Relaxed structures: WMoGe2Si2

In WMoGe2Si2, every Mo atom was replaced by Co or Ta. Each began in the structure of WMoGe2Si2, and the atoms and the lattice relaxed within its symmetry.

WCoGe2Si2 (P4/mmm), held on the lattice of WMoGe2Si2, relaxed in PBEsol (VASP):
{"group": "P4/mmm", "cell": {"a": 3.249, "c": 8.012}, "sites": [["Co", "1a", 0, 0, 0], ["Ge", "2h", 0.5, 0.5, 0.1561], ["Si", "2g", 0, 0, 0.3357], ["W", "1d", 0.5, 0.5, 0.5]]}
